Computed properties of Pt8ZnCd5Al2 (Amm2)

Pt8ZnCd5Al2 was modelled from Pt4Zn3Al (I4/mmm) by replacing 83.3% of the Zn by Cd in an ordered pattern.

r2SCAN: meta-GGA DFT (our DFT code), gave the structure
HSE06: hybrid DFT (our DFT code), relaxed for itself
PBEsol: plane-wave DFT (our DFT code), relaxed for itself

Computing times, on virtual CPUs of a shared AMD EPYC server
Method | k-points | One run
r2SCAN (our DFT code) | 6×6×6 | 2.6 min on 2 CPUs
r2SCAN (VASP) | 6×6×6 | not given
PBEsol (our DFT code) | 6×6×6 | 3 min on 1 CPU
r2SCAN+SOC (our DFT code) | 6×6×6 | 2.8 min on 6 CPUs
HSE06 (our DFT code) | 6×6×6 | 2.8 min on 16 CPUs
One run is the wall time to compute the 16-atom cell from scratch, at fixed geometry with those k-points, plus any analysis of its bands, orbitals and charges, which differs between methods.

HSE06 tends to make a metal's bands too wide and its moments too large, so a GGA is often nearer to measurement. The density of states is a broadened average over interpolated bands, and can be 20% or more from the value at the Fermi level itself.

data_Pt8ZnCd5Al2
_symmetry_space_group_name_H-M 'Amm2'
_symmetry_Int_Tables_number 38
_cell_length_a 5.871
_cell_length_b 5.872
_cell_length_c 14.886
_cell_angle_alpha 90
_cell_angle_beta 90
_cell_angle_gamma 90
loop_
_atom_site_label
_atom_site_fract_x
_atom_site_fract_y
_atom_site_fract_z
Al1 0 0 0.4973
Al2 0.5 0 0.0026
Cd1 0 0 0.002
Cd2 0.5 0 0.4978
Cd3 0 0 0.2485
Cd4 0.5 0 0.7489
Cd5 0.5 0 0.2508
Zn1 0 0 0.7535
Pt1 0.2466 0.2559 0.1192
Pt2 0.2466 0.2546 0.3804

Method | Formation energy (eV/atom) | Volume per atom (Å³) | Density of states within 0.4 eV of E_F (states/eV per atom)
r2SCAN | −0.551 | 16.04 | 0.24
HSE06 | −0.642 | 16.06 | 0.20
PBEsol | −0.497 | 15.75 | 0.25

It has no band gap in r2SCAN. It has none in HSE06 either. The machine-learned potential SevenNet-0 has no result, as it relaxes the crystal to another structure.

At 0 K, PBEsol finds no imaginary vibration at the zone centre. Its r2SCAN energy of mixing from Pt4Zn3Al and Pt4Cd3Al in the I4/mmm structure is +29 meV/atom.